Relaxed structures: InP

One point defect at a time was put into InP: In-on-P antisite; In vacancy; In interstitial. The perfect cell has 36 atoms. Its lattice was held, and the atoms relaxed.

A neutral In-on-P antisite in InP (P63mc), 36-atom cell, spin-polarized, relaxed in PBE (VASP):
{"group": "R3m", "cell": {"a": 12.619, "c": 20.704}, "sites": [["In", "3a", 0, 0, 0.2674], ["In", "3a", 0, 0, 0.3969], ["In", "3a", 0, 0, 0.6125], ["In", "3a", 0, 0, 0.9441], ["In", "9b", 0.1007, 0.5503, 0.1196], ["In", "9b", 0.1084, 0.5542, 0.7743], ["In", "9b", 0.1102, 0.5551, 0.4444], ["In", "18c", 0.0003, 0.3294, 0.278], ["P", "3a", 0, 0, 0.0684], ["P", "3a", 0, 0, 0.7374], ["P", "9b", 0.1077, 0.5539, 0.2421], ["P", "9b", 0.1083, 0.5541, 0.8973], ["P", "9b", 0.1105, 0.5552, 0.5694], ["P", "18c", 0.0002, 0.3356, 0.069]]}

A neutral In interstitial in InP (P63mc), 36-atom cell, relaxed in PBE (VASP):
{"group": "R3m", "cell": {"a": 12.619, "c": 20.704}, "sites": [["In", "3a", 0, 0, 0.3972], ["In", "9b", 0.105, 0.5525, 0.1685], ["In", "9b", 0.1089, 0.2177, 0.1695], ["In", "9b", 0.1096, 0.2193, 0.8307], ["In", "9b", 0.2125, 0.425, 0.9958], ["In", "9b", 0.2216, 0.4432, 0.6691], ["In", "9b", 0.2217, 0.4434, 0.3314], ["P", "9b", 0.1044, 0.2088, 0.9555], ["P", "9b", 0.1099, 0.2197, 0.2944], ["P", "9b", 0.1101, 0.555, 0.2925], ["P", "9b", 0.2192, 0.4385, 0.1258], ["P", "9b", 0.2212, 0.1106, 0.7895], ["P", "9b", 0.2218, 0.4436, 0.7935]]}
